Crystal record: TaPV2O10 (Pm)

TaPV2O10 was built from TaNbV2O10 (Pm; itself made from Ta2O5 by substitution) by replacing Nb by P.

Method
PBE: plane-wave DFT (VASP), gave the structure
HSE06: hybrid DFT (VASP), at the PBE geometry
LDA+U: plane-wave DFT (GPAW; U = 3.25 eV on V 3d), at the PBE geometry

Computing times, on virtual CPUs of a shared server
Method | k-points | One run
PBE (VASP) | 6×7×2 | not given
LDA+U (GPAW) | 6×7×2 | 6.6 min on 2 CPUs
r2SCAN (Quantum ESPRESSO) | 6×7×2 | not given
HSE06 (VASP) | 4×4×1 | not given
One run is the wall time to compute the 14-atom cell from scratch, at fixed geometry with those k-points, plus any analysis of its bands, orbitals and charges, which differs between methods.

The cell's proportions changed by 28% as it relaxed. A machine-learned potential finds that this structure, once disturbed, distorts and gains at least 33 meV per atom. The formation energy's elemental references include orthorhombic P.

Structure
Monoclinic, Pm (No. 6), with a = 4.617 Å, b = 3.668 Å, c = 11.201 Å, β = 92.3°
O 1b (0.005, 1/2, 0.8368), 1a (0.002, 0, 0.6920), 1a (0.027, 0, 0.2824), 1b (0.938, 1/2, 0.1716), 1a (0.530, 0, 0.1439), 1b (0.460, 1/2, 0.3424), 1b (0.486, 1/2, 0.6487), 1b (0.999, 1/2, 0.4794), 1a (0.013, 0, 0.0273), 1a (0.564, 0, 0.8723)
V 1a (0.907, 0, 0.8722), 1b (0.117, 1/2, 0.3308)
P 1a (0.847, 0, 0.1503)
Ta 1b (0.105, 1/2, 0.6498)

Properties
Property | Method and value
Band gap (eV) | PBE gives 1.16, HSE06 gives 2.74, LDA+U gives 1.57
Formation energy (eV/atom) | PBE gives −2.230
Volume per atom (Å³) | PBE gives 13.54
Harmonic-mean hole mass (m_e) | PBE gives 4.42

In PBE the gap is indirect; the valence edge is mainly O p; the conduction edge is mainly V d. Local-orbital LDA in the program SIESTA has no result, as it relaxes the crystal to another structure.

Stability
At 0 K, the machine-learned potential CHGNet 0.3.0 finds it unstable, with imaginary vibration at the zone centre (down to 542i cm⁻¹).